Relaxed structures: Rb4GaI5

Films of Rb4GaI5 with (100) faces were cut to different thicknesses. Each has the bulk's composition, and bare surfaces. Indices refer to the conventional cell of the ordered crystal (I4). The in-plane lattice was held at the bulk's, and all atoms relaxed.

Rb4GaI5 (I4), relaxed in r2SCAN (VASP):
{"group": "I4", "cell": {"a": 11.463, "c": 7.345}, "sites": [["Ga", "2a", 0, 0, 0.4832], ["I", "2a", 0, 0, 0.0725], ["I", "8c", 0.0951, 0.2862, 0.4982], ["Rb", "8c", 0.096, 0.2994, 0.9982]]}

The (100) surface of Rb4GaI5 (I4), 5.6 Å film, relaxed in r2SCAN (VASP):
10
Lattice="11.463 0 0 0 7.3461 0 0 0 17.9074" pbc="T T F"
I 0.664 3.719 6.317
Rb 0.649 0.048 6.439
I 8.999 0.029 8.327
Rb 9.154 3.711 8.36
Ga 5.732 0.122 8.954
I 5.732 2.928 8.954
Rb 2.309 3.711 9.547
I 2.464 0.029 9.581
Rb 10.814 0.048 11.468
I 10.799 3.719 11.59

The (100) surface of Rb4GaI5 (I4), 5.6 Å film, relaxed in PBEsol (GPAW):
10
Lattice="11.2435 0 0 0 7.2212 0 0 0 17.9074" pbc="T T F"
I 0.668 3.655 6.351
Rb 0.652 0.045 6.498
I 8.791 0.029 8.319
Rb 8.979 3.646 8.355
Ga 5.622 0.093 8.954
I 5.622 2.913 8.954
I 2.452 0.029 9.589
Rb 2.265 3.646 9.552
Rb 10.592 0.045 11.409
I 10.575 3.655 11.556

The (100) surface of Rb4GaI5 (I4), 11.2 Å film, relaxed in r2SCAN (VASP):
20
Lattice="11.463 0 0 0 7.3461 0 0 0 23.5292" pbc="T T F"
I 0.976 3.721 6.538
Rb 1.014 0.048 6.669
Rb 9.095 3.706 7.785
I 9.006 0.028 7.881
I 5.767 3.009 8.905
Ga 5.941 0.081 9.155
Rb 2.354 3.697 9.931
I 2.432 0.019 10.009
Rb 10.411 0.038 11.224
I 10.362 3.715 11.373
I 6.832 0.042 12.156
Rb 6.783 3.711 12.305
I 3.3 3.692 13.52
Rb 3.377 0.024 13.598
Ga 11.254 3.754 14.374
I 11.427 6.682 14.625
I 8.188 3.701 15.648
Rb 8.1 0.033 15.744
Rb 4.717 3.721 16.86
I 4.756 0.048 16.991

The (100) surface of Rb4GaI5 (I4), 16.9 Å film, relaxed in r2SCAN (VASP):
30
Lattice="11.463 0 0 0 7.3461 0 0 0 29.1509" pbc="T T F"
I 1.013 3.708 6.423
Rb 1.026 0.036 6.546
I 9.023 0.022 7.799
Rb 9.163 3.698 7.779
I 5.821 3.013 8.9
Ga 5.998 0.088 9.099
Rb 2.362 3.685 9.828
I 2.446 0.008 9.882
Rb 10.433 0.028 11.14
I 10.416 3.7 11.308
I 6.867 0.035 12.146
Rb 6.873 3.704 12.292
Rb 3.402 0.032 13.407
I 3.299 3.705 13.447
Ga 0 3.792 14.575
I 0 6.817 14.575
Rb 8.061 0.032 15.744
I 8.164 3.705 15.704
Rb 4.59 3.704 16.859
I 4.596 0.035 17.005
I 1.047 3.7 17.843
Rb 1.03 0.028 18.011
I 9.017 0.008 19.269
Rb 9.101 3.685 19.323
Ga 5.465 0.088 20.052
I 5.642 3.013 20.251
I 2.44 0.022 21.352
Rb 2.3 3.698 21.372
Rb 10.437 0.036 22.605
I 10.45 3.708 22.728

The (100) surface of Rb4GaI5 (I4), 16.9 Å film, relaxed in PBEsol (GPAW):
30
Lattice="11.2435 0 0 0 7.2212 0 0 0 29.1509" pbc="T T F"
I 1.047 3.64 6.521
Rb 1.041 0.03 6.649
I 8.882 0.019 7.91
Rb 9.048 3.632 7.909
I 5.762 3.005 8.995
Ga 5.9 0.069 9.2
I 2.539 0.01 9.903
Rb 2.37 3.624 9.873
Rb 10.302 0.028 11.183
I 10.277 3.638 11.4
I 6.767 0.029 12.185
Rb 6.765 3.635 12.34
Rb 3.346 0.027 13.421
I 3.184 3.638 13.465
Ga 0 3.698 14.575
I 0 6.738 14.575
Rb 7.898 0.027 15.73
I 8.059 3.638 15.686
Rb 4.479 3.635 16.81
I 4.476 0.029 16.966
I 0.966 3.638 17.751
Rb 0.941 0.028 17.968
I 8.704 0.01 19.248
Rb 8.874 3.624 19.278
Ga 5.344 0.069 19.951
I 5.481 3.005 20.156
I 2.361 0.019 21.24
Rb 2.195 3.632 21.242
Rb 10.202 0.03 22.502
I 10.197 3.64 22.63

The (100) surface of Rb4GaI5 (I4), 22.5 Å film, relaxed in r2SCAN (VASP):
40
Lattice="11.463 0 0 0 7.3461 0 0 0 34.7727" pbc="T T F"
I 1.013 3.709 6.368
Rb 1.033 0.036 6.499
Rb 9.172 3.701 7.739
I 9.037 0.025 7.76
I 5.821 3.01 8.81
Ga 6.005 0.078 9.003
I 2.454 0.006 9.837
Rb 2.373 3.684 9.765
Rb 10.452 0.032 11.103
I 10.429 3.705 11.281
I 6.873 0.025 12.04
Rb 6.854 3.695 12.207
Rb 3.429 0.027 13.375
I 3.284 3.701 13.376
Ga 0.031 3.8 14.46
I 0.019 6.82 14.54
I 8.173 3.692 15.589
Rb 8.053 0.021 15.656
Rb 4.605 3.691 16.791
I 4.636 0.017 16.906
I 1.095 3.69 17.866
Rb 1.126 0.018 17.982
Rb 9.142 3.694 19.117
I 9.021 0.019 19.184
I 5.713 3.147 20.232
Ga 5.701 0.127 20.313
I 2.447 0.027 21.397
Rb 2.303 3.7 21.397
Rb 10.341 0.022 22.565
I 10.321 3.698 22.733
I 6.766 0.032 23.492
Rb 6.743 3.705 23.67
I 3.278 3.679 24.936
Rb 3.359 0.01 25.008
Ga 11.189 3.751 25.77
I 11.374 6.683 25.963
Rb 8.022 0.028 27.034
I 8.157 3.698 27.012
Rb 4.698 3.709 28.274
I 4.718 0.036 28.405

The (100) surface of Rb4GaI5 (I4), 22.5 Å film, relaxed in PBEsol (GPAW):
40
Lattice="11.2435 0 0 0 7.2212 0 0 0 34.7727" pbc="T T F"
I 1.07 3.649 6.524
Rb 1.083 0.039 6.671
I 8.914 0.02 7.917
Rb 9.066 3.635 7.901
I 5.757 3.003 8.927
Ga 5.908 0.064 9.153
I 2.565 0.005 9.94
Rb 2.381 3.621 9.881
Rb 10.334 0.024 11.196
I 10.296 3.634 11.412
I 6.787 0.026 12.126
Rb 6.759 3.632 12.271
Rb 3.406 0.022 13.468
I 3.224 3.632 13.458
Ga 0.056 3.696 14.555
I 0.051 6.734 14.593
I 8.093 3.629 15.598
Rb 7.925 0.02 15.673
Rb 4.546 3.633 16.797
I 4.576 0.02 16.994
I 1.046 3.631 17.779
Rb 1.075 0.022 17.976
Rb 8.941 3.63 19.1
I 8.773 0.018 19.175
Ga 5.566 0.085 20.218
I 5.57 3.123 20.18
I 2.398 0.021 21.315
Rb 2.215 3.632 21.304
Rb 10.106 0.021 22.502
I 10.079 3.636 22.646
I 6.569 0.023 23.361
Rb 6.531 3.635 23.576
I 3.057 3.615 24.833
Rb 3.24 0.01 24.892
Ga 10.957 3.675 25.619
I 11.108 6.614 25.846
Rb 7.799 0.024 26.872
I 7.951 3.63 26.855
Rb 4.538 3.649 28.101
I 4.552 0.038 28.249
